Relaxed structures: Co2Cu3Al2

Films of Co2Cu3Al2 with (11-20) faces were cut to different thicknesses. Each has the bulk's composition, and bare surfaces. The in-plane lattice was held at the bulk's, and all atoms relaxed.

Co2Cu3Al2 (R3m), spin-polarized, relaxed in r2SCAN:
{"group": "R3m", "cell": {"a": 2.619, "c": 43.203}, "sites": [["Al", "3a", 0, 0, 0.4281], ["Al", "3a", 0, 0, 0.8595], ["Co", "3a", 0, 0, 0.5712], ["Co", "3a", 0, 0, 0.999], ["Cu", "3a", 0, 0, 0.1437], ["Cu", "3a", 0, 0, 0.2851], ["Cu", "3a", 0, 0, 0.7134]]}

The (11-20) surface of Co2Cu3Al2 (R3m), 3.9 Å film, spin-polarized, relaxed in r2SCAN:
21
Lattice="14.4803 0.0123 0 -0.4775 4.5111 0 0 0 15.6076" pbc="T T F"
Al 8.133 1.703 6.338
Al 3.726 4.186 6.335
Cu 5.89 2.916 6.531
Cu 1.998 0.889 6.589
Cu 12.022 3.551 6.628
Co 10.259 0.366 6.701
Co 14.226 2.226 6.688
Cu 6.156 0.694 7.804
Cu 12.262 1.294 7.804
Al 3.95 1.917 7.804
Co 10.024 2.588 7.804
Cu 1.79 3.188 7.804
Al 7.799 3.913 7.804
Co -0.46 4.49 7.804
Co 10.259 0.366 8.907
Co 14.226 2.226 8.919
Cu 1.998 0.889 9.018
Cu 12.022 3.551 8.98
Cu 5.89 2.916 9.077
Al 8.133 1.703 9.269
Al 3.726 4.186 9.273

The (11-20) surface of Co2Cu3Al2 (R3m), 3.9 Å film, spin-polarized, relaxed in PBEsol:
21
Lattice="14.2986 -0.001 0 -0.4757 4.4935 0 0 0 15.6076" pbc="T T F"
Al 3.682 4.192 6.305
Al 8.095 1.657 6.356
Cu 5.817 2.857 6.532
Cu 1.905 0.936 6.583
Cu 11.855 3.499 6.619
Co 10.146 0.301 6.711
Co -0.238 2.276 6.755
Co 14.261 0.01 7.804
Cu 6.08 0.649 7.804
Cu 12.094 1.265 7.804
Al 3.863 1.918 7.804
Co 9.898 2.523 7.804
Cu 1.774 3.277 7.804
Al 7.731 3.848 7.804
Co 10.146 0.301 8.897
Co -0.238 2.276 8.853
Cu 1.905 0.936 9.024
Cu 11.855 3.499 8.989
Cu 5.817 2.857 9.076
Al 8.095 1.657 9.252
Al 3.682 4.192 9.303

The (11-20) surface of Co2Cu3Al2 (R3m), 5.2 Å film, spin-polarized, relaxed in r2SCAN:
28
Lattice="14.4803 0.0123 0 -0.4775 4.5111 0 0 0 16.9114" pbc="T T F"
Al 8.169 1.664 6.35
Al 3.674 4.165 6.357
Cu 1.951 0.882 6.649
Cu 5.908 2.918 6.572
Cu 12.011 3.59 6.716
Co 10.287 0.342 6.817
Co -0.216 2.289 6.79
Cu 6.144 0.664 7.647
Al 3.958 1.915 7.675
Co 10.004 2.567 7.74
Cu 1.803 3.189 7.741
Al 7.835 3.879 7.725
Cu 12.249 1.349 7.761
Co -0.477 4.494 7.811
Co -0.238 2.238 9.1
Co 10.242 0.312 9.172
Cu 2.042 0.934 9.17
Al 8.074 1.623 9.187
Cu 12.011 3.604 9.15
Al 3.719 4.171 9.236
Cu 5.905 2.92 9.264
Co 0.023 0.033 10.122
Co 10.049 2.598 10.095
Cu 12.25 1.335 10.195
Cu 6.146 0.662 10.339
Cu 1.712 3.138 10.262
Al 3.913 1.91 10.555
Al 7.93 3.92 10.562

The (11-20) surface of Co2Cu3Al2 (R3m), 5.2 Å film, spin-polarized, relaxed in PBEsol:
28
Lattice="14.2986 -0.001 0 -0.4757 4.4935 0 0 0 16.9114" pbc="T T F"
Al 8.14 1.636 6.313
Al 3.625 4.183 6.324
Cu 1.89 0.945 6.646
Cu 5.851 2.897 6.567
Cu 11.841 3.51 6.699
Co 10.154 0.312 6.798
Co 14.035 2.281 6.872
Cu 6.085 0.659 7.66
Al 3.896 1.936 7.678
Cu 1.75 3.25 7.742
Al 7.776 3.827 7.736
Co 14.278 0 7.8
Cu 12.087 1.257 7.78
Co 9.89 2.506 7.769
Co 10.128 0.259 9.142
Co 14.04 2.246 9.112
Cu 11.849 3.504 9.132
Cu 1.988 1.003 9.169
Al 8.014 1.581 9.175
Al 3.659 4.182 9.234
Cu 5.847 2.906 9.252
Co 14.273 0.034 10.04
Co 9.916 2.559 10.113
Cu 12.079 1.263 10.212
Cu 6.089 0.65 10.345
Cu 1.652 3.191 10.265
Al 3.863 1.936 10.587
Al 7.903 3.883 10.599

The (11-20) surface of Co2Cu3Al2 (R3m), 6.5 Å film, spin-polarized, relaxed in r2SCAN:
35
Lattice="14.4803 0.0123 0 -0.4775 4.5111 0 0 0 18.2152" pbc="T T F"
Al 8.202 1.667 6.273
Al 3.661 4.187 6.27
Cu 5.896 2.93 6.486
Cu 1.926 0.882 6.639
Cu 12.013 3.56 6.716
Co 10.295 0.349 6.802
Co -0.223 2.295 6.824
Cu 6.15 0.69 7.633
Al 3.942 1.941 7.627
Al 7.824 3.873 7.654
Cu 12.267 1.303 7.844
Co 10.033 2.555 7.796
Cu 1.798 3.209 7.792
Co 13.986 4.507 7.88
Co 10.215 0.294 9.108
Cu 2.027 0.942 9.108
Al 8.112 1.618 9.108
Co -0.203 2.221 9.108
Cu 5.902 2.924 9.108
Cu 11.981 3.547 9.108
Al 3.754 4.22 9.108
Co 13.986 4.507 10.336
Cu 12.267 1.303 10.371
Co 10.033 2.555 10.419
Cu 1.798 3.209 10.423
Cu 6.15 0.69 10.582
Al 3.942 1.941 10.588
Al 7.824 3.873 10.561
Co 10.295 0.349 11.413
Co -0.223 2.295 11.391
Cu 12.013 3.56 11.5
Cu 1.926 0.882 11.576
Cu 5.896 2.93 11.73
Al 8.202 1.667 11.943
Al 3.661 4.187 11.945

The (11-20) surface of Co2Cu3Al2 (R3m), 6.5 Å film, spin-polarized, relaxed in PBEsol:
35
Lattice="14.2986 -0.001 0 -0.4757 4.4935 0 0 0 18.2152" pbc="T T F"
Al 3.604 4.189 6.226
Al 8.172 1.64 6.253
Cu 5.843 2.889 6.476
Cu 1.855 0.926 6.629
Cu 11.863 3.509 6.718
Co 10.19 0.309 6.813
Co 14.036 2.264 6.889
Cu 6.082 0.661 7.613
Al 3.878 1.948 7.605
Al 7.762 3.821 7.663
Co 9.905 2.516 7.828
Cu 1.748 3.257 7.78
Co 14.272 0.002 7.9
Cu 12.094 1.265 7.858
Co 10.092 0.275 9.108
Cu 1.961 0.993 9.108
Al 8.014 1.58 9.108
Co -0.218 2.27 9.108
Cu 5.828 2.895 9.108
Cu 11.837 3.503 9.108
Al 3.705 4.215 9.108
Co 14.272 0.002 10.316
Cu 12.094 1.265 10.357
Co 9.905 2.516 10.388
Cu 1.748 3.257 10.435
Cu 6.082 0.661 10.603
Al 3.878 1.948 10.61
Al 7.762 3.821 10.552
Co 14.036 2.264 11.326
Co 10.19 0.309 11.402
Cu 11.863 3.509 11.497
Cu 1.855 0.926 11.586
Cu 5.843 2.889 11.739
Al 8.172 1.64 11.963
Al 3.604 4.189 11.99
